Relaxed structures: NbV2C

In NbV2C, every Nb atom was replaced by Ti or Zr. Each began in the structure of NbV2C, and the atoms and the lattice relaxed within its symmetry.

NbV2C (Cmcm), relaxed in optB88-vdW (VASP):
{"group": "Cmcm", "cell": {"a": 3.1, "b": 8.91, "c": 6.948}, "sites": [["C", "4c", 0, 0.2401, 0.25], ["Nb", "4c", 0, 0.0433, 0.75], ["V", "8f", 0, 0.3436, 0.5566]]}

NbV2C (Cmcm), relaxed in r2SCAN+SOC (our DFT code):
{"group": "Cmcm", "cell": {"a": 3.087, "b": 8.872, "c": 6.919}, "sites": [["C", "4c", 0, 0.241, 0.25], ["Nb", "4c", 0, 0.0432, 0.75], ["V", "8f", 0, 0.3434, 0.5567]]}

NbV2C (Cmcm), relaxed in HSE06 (our DFT code):
{"group": "Cmcm", "cell": {"a": 3.066, "b": 8.835, "c": 6.882}, "sites": [["C", "4c", 0, 0.2423, 0.25], ["Nb", "4c", 0, 0.0422, 0.75], ["V", "8f", 0, 0.3421, 0.5567]]}

NbV2C (Cmcm), relaxed in HISS+SOC (our DFT code):
{"group": "Cmcm", "cell": {"a": 3.052, "b": 8.81, "c": 6.871}, "sites": [["C", "4c", 0, 0.2428, 0.25], ["Nb", "4c", 0, 0.0419, 0.75], ["V", "8f", 0, 0.3413, 0.5565]]}

TiV2C (Cmcm), relaxed in r2SCAN+SOC (our DFT code):
{"group": "Cmcm", "cell": {"a": 3.067, "b": 8.723, "c": 6.848}, "sites": [["C", "4c", 0, 0.2373, 0.25], ["Ti", "4c", 0, 0.0517, 0.75], ["V", "8f", 0, 0.3475, 0.5566]]}

TiV2C (Cmcm), relaxed in HSE06 (our DFT code):
{"group": "Cmcm", "cell": {"a": 3.05, "b": 8.679, "c": 6.816}, "sites": [["C", "4c", 0, 0.2384, 0.25], ["Ti", "4c", 0, 0.0522, 0.75], ["V", "8f", 0, 0.3466, 0.5569]]}

TiV2C (Cmcm), relaxed in HISS+SOC (our DFT code):
{"group": "Cmcm", "cell": {"a": 3.028, "b": 8.64, "c": 6.818}, "sites": [["C", "4c", 0, 0.2385, 0.25], ["Ti", "4c", 0, 0.0526, 0.75], ["V", "8f", 0, 0.3461, 0.556]]}

ZrV2C (Cmcm), relaxed in optB88-vdW (VASP):
{"group": "Cmcm", "cell": {"a": 3.172, "b": 9.239, "c": 7.03}, "sites": [["C", "4c", 0, 0.2385, 0.25], ["V", "8f", 0, 0.3379, 0.5598], ["Zr", "4c", 0, 0.0431, 0.75]]}

ZrV2C (Cmcm), relaxed in r2SCAN+SOC (our DFT code):
{"group": "Cmcm", "cell": {"a": 3.171, "b": 9.246, "c": 6.999}, "sites": [["C", "4c", 0, 0.2392, 0.25], ["V", "8f", 0, 0.3376, 0.5603], ["Zr", "4c", 0, 0.0438, 0.75]]}

ZrV2C (Cmcm), relaxed in HSE06 (our DFT code):
{"group": "Cmcm", "cell": {"a": 3.167, "b": 9.241, "c": 6.937}, "sites": [["C", "4c", 0, 0.2415, 0.25], ["V", "8f", 0, 0.336, 0.5619], ["Zr", "4c", 0, 0.0432, 0.75]]}

ZrV2C (Cmcm), relaxed in HISS+SOC (our DFT code):
{"group": "Cmcm", "cell": {"a": 3.16, "b": 9.229, "c": 6.925}, "sites": [["C", "4c", 0, 0.2435, 0.25], ["V", "8f", 0, 0.3343, 0.562], ["Zr", "4c", 0, 0.0415, 0.75]]}

ZrV2C (Cmcm), held on the lattice of NbV2C, relaxed in r2SCAN (our DFT code):
{"group": "Cmcm", "cell": {"a": 3.087, "b": 8.872, "c": 6.919}, "sites": [["C", "4c", 0, 0.2382, 0.25], ["V", "8f", 0, 0.3403, 0.5584], ["Zr", "4c", 0, 0.0441, 0.75]]}

ZrV2C (Cmcm), held on the lattice of NbV2C, relaxed in PBEsol (our DFT code):
{"group": "Cmcm", "cell": {"a": 3.065, "b": 8.799, "c": 6.876}, "sites": [["C", "4c", 0, 0.2382, 0.25], ["V", "8f", 0, 0.3405, 0.558], ["Zr", "4c", 0, 0.0437, 0.75]]}

ZrV2C (Cmcm), held on the lattice of NbV2C, relaxed in r2SCAN+SOC (our DFT code):
{"group": "Cmcm", "cell": {"a": 3.087, "b": 8.872, "c": 6.919}, "sites": [["C", "4c", 0, 0.2382, 0.25], ["V", "8f", 0, 0.3402, 0.5583], ["Zr", "4c", 0, 0.0441, 0.75]]}

ZrV2C (Cmcm), held on the lattice of NbV2C, relaxed in HSE06 (our DFT code):
{"group": "Cmcm", "cell": {"a": 3.066, "b": 8.835, "c": 6.882}, "sites": [["C", "4c", 0, 0.2387, 0.25], ["V", "8f", 0, 0.3393, 0.5592], ["Zr", "4c", 0, 0.0442, 0.75]]}

ZrV2C (Cmcm), held on the lattice of NbV2C, relaxed in HISS+SOC (our DFT code):
{"group": "Cmcm", "cell": {"a": 3.052, "b": 8.81, "c": 6.872}, "sites": [["C", "4c", 0, 0.24, 0.25], ["V", "8f", 0, 0.3386, 0.5593], ["Zr", "4c", 0, 0.0443, 0.75]]}
